Crystal record: MgCd2HgS4 (Amm2)

This crystal was derived from MgCd2HgTe4 (Amm2; itself made from HgTe by substitution) by replacing Te by S.

Structure relaxed by PBE in the program VASP. Relaxed separately: the machine-learned potential PET-MAD-S 1.6.

Computing times, on virtual CPUs of a shared server
Method | k-points | One run
PBE (VASP) | 6×4×4 | 2 min on 1 CPU
PET-MAD-S 1.6 | n/a | under 1 s on 1 CPU
One run is the wall time to compute the 8-atom cell from scratch, at fixed geometry with those k-points, plus any analysis of its bands, orbitals and charges, which differs between methods.

Spin-orbit coupling is left out of the properties listed below, though the crystal holds Hg. The formation energy's elemental references include the S8 molecule.

Property | PBE | PET-MAD-S 1.6
Band gap (eV) | 0.84 | n/a
Formation energy (eV/atom) | −0.696 | −0.886
Volume per atom (Å³) | 25.51 | 24.86
Bulk modulus (GPa) | 53 | 58
Harmonic-mean electron mass (m_e) | 0.113 | n/a
Harmonic-mean hole mass (m_e) | 0.30 | n/a
Shear modulus (GPa) | 17 | 15
Highest TO phonon at Γ (cm⁻¹) | 310 | 328

In PBE the gap is direct; the valence edge is mainly S p; the conduction edge is mainly S s, Hg s and Cd s.

At 0 K, PBE finds no imaginary vibration at the zone centre.

The crystal is orthorhombic (Amm2). Its primitive cell in extended XYZ format, in Å:
8
Lattice="4.1717 0 0 0 4.1573 5.8847 0 -4.1573 5.8847" pbc="T T T"
Mg 2.086 0 5.862
Cd 0 2.053 2.939
Cd 0 -2.053 2.939
S 2.086 2.001 7.33
S 0 0 10.278
S 0 0 4.494
S 2.086 -2.001 7.33
Hg 2.086 0 0.02

Mg has 4 S at 2.48 to 2.49 Å; Cd has 4 S at 2.56 to 2.58 Å; Hg has 4 S at 2.58 Å.